YNiGe2 (Amm2)

This crystal was built from YNiC2 (Amm2) by replacing C by Ge.

Our DFT code relaxed the cell in r2SCAN, with our DFT code's soft PAW datasets, plane waves to 500 eV, Gaussian smearing of 0.1 eV. A copy was also relaxed with the hybrid HSE06 (our DFT code), PBEsol (our DFT code) and the machine-learned potential PET-OMat-S.

Computing times, on virtual CPUs of a shared AMD EPYC server
Method | k-points | One run
r2SCAN (our DFT code) | 10×10×10 | 77 s on 1 CPU
r2SCAN (VASP) | 10×10×10 | not given
PBEsol (our DFT code) | 10×10×10 | 57 s on 1 CPU
LAK (VASP) | 10×10×10 | not given
HSE06 (our DFT code) | 8×8×8 | 64 s on 4 CPUs
PET-OMat-S | n/a | 1.1 s on 1 CPU
One run is the wall time to compute the 4-atom cell from scratch, at fixed geometry with those k-points, plus any analysis of its bands, orbitals and charges, which differs between methods.

The cell's proportions changed by 25% as it relaxed. A machine-learned potential finds that this structure, once disturbed, distorts and gains at least 89 meV per atom. The properties listed below are for a state with no moment on Ni. The Fermi velocity is from interpolated bands, which at times puts it 10 to 20% too low. HSE06 tends to make a metal's bands too wide and its moments too large, so a GGA is often nearer to measurement. The density of states is a broadened average over interpolated bands, and can be 20% or more from the value at the Fermi level itself.

data_YNiGe2
_symmetry_space_group_name_H-M 'Amm2'
_symmetry_Int_Tables_number 38
_cell_length_a 4.059
_cell_length_b 6.107
_cell_length_c 6.537
_cell_angle_alpha 90
_cell_angle_beta 90
_cell_angle_gamma 90
loop_
_atom_site_label
_atom_site_fract_x
_atom_site_fract_y
_atom_site_fract_z
Ge1 0.5 0.1935 0.3018
Ni1 0.5 0 0.6126
Y1 0 0 0.9943

At 0 K, r2SCAN finds no imaginary vibration at the zone centre, though PBEsol finds it unstable against strain.

Property | r2SCAN | HSE06 | PBEsol | PET-OMat-S
Formation energy (eV/atom) | −0.418 | −0.436 | −0.407 | −0.370
Volume per atom (Å³) | 20.26 | 20.22 | 19.68 | 20.44
Density of states at E_F (states/eV per atom) | 0.46 | 0.34 | 0.51 | n/a
Highest phonon at Γ (cm⁻¹) | 347 | 345 | 350 | 337
Mean Fermi velocity (10⁵ m/s) | 3.7 | 4.7 | 3.6 | n/a

It has no band gap in r2SCAN, and the states at the Fermi level are mainly Ge p, Ni d and Y d. It has none in HSE06 either.